Relaxed structures: Hf6O

Biaxial strain was applied to Hf6O in the (0001) plane. Positive strain is tensile. The atoms and the rest of the lattice relaxed, so that the only stress is the imposed one.

Hf6O (P-31c), -1% biaxial strain in the (0001) plane, relaxed in r2SCAN:
{"group": "P-31c", "cell": {"a": 5.495, "c": 10.246}, "sites": [["Hf", "12i", 0.0021, 0.3347, 0.8798], ["O", "2d", "1/3", "2/3", 0.75]]}

Hf6O (P-31c), -1% biaxial strain in the (0001) plane, relaxed in PBEsol:
{"group": "P-31c", "cell": {"a": 5.442, "c": 10.177}, "sites": [["Hf", "12i", 0.0011, 0.3339, 0.8795], ["O", "2d", "1/3", "2/3", 0.75]]}

Hf6O (P-31c), +1% biaxial strain in the (0001) plane, relaxed in r2SCAN:
{"group": "P-31c", "cell": {"a": 5.606, "c": 10.132}, "sites": [["Hf", "12i", 0.0029, 0.3355, 0.8793], ["O", "2d", "1/3", "2/3", 0.75]]}

Hf6O (P-31c), +1% biaxial strain in the (0001) plane, relaxed in PBEsol:
{"group": "P-31c", "cell": {"a": 5.552, "c": 10.044}, "sites": [["Hf", "12i", 0.002, 0.3347, 0.879], ["O", "2d", "1/3", "2/3", 0.75]]}

Hf6O (P-31c), +2% biaxial strain in the (0001) plane, relaxed in r2SCAN:
{"group": "P-31c", "cell": {"a": 5.661, "c": 10.074}, "sites": [["Hf", "12i", 0.0034, 0.3359, 0.879], ["O", "2d", "1/3", "2/3", 0.75]]}

Hf6O (P-31c), +2% biaxial strain in the (0001) plane, relaxed in PBEsol:
{"group": "P-31c", "cell": {"a": 5.607, "c": 9.977}, "sites": [["Hf", "12i", 0.0025, 0.3351, 0.8787], ["O", "2d", "1/3", "2/3", 0.75]]}

Hf6O (P-31c), +2% biaxial strain in the (0001) plane, other dimensions held, relaxed in r2SCAN:
{"group": "P-31c", "cell": {"a": 5.661, "c": 10.19}, "sites": [["Hf", "12i", 0.0038, 0.3362, 0.8793], ["O", "2d", "1/3", "2/3", 0.75]]}

Hf6O (P-31c), +2% biaxial strain in the (0001) plane, other dimensions held, relaxed in PBEsol:
{"group": "P-31c", "cell": {"a": 5.607, "c": 10.11}, "sites": [["Hf", "12i", 0.003, 0.3355, 0.879], ["O", "2d", "1/3", "2/3", 0.75]]}
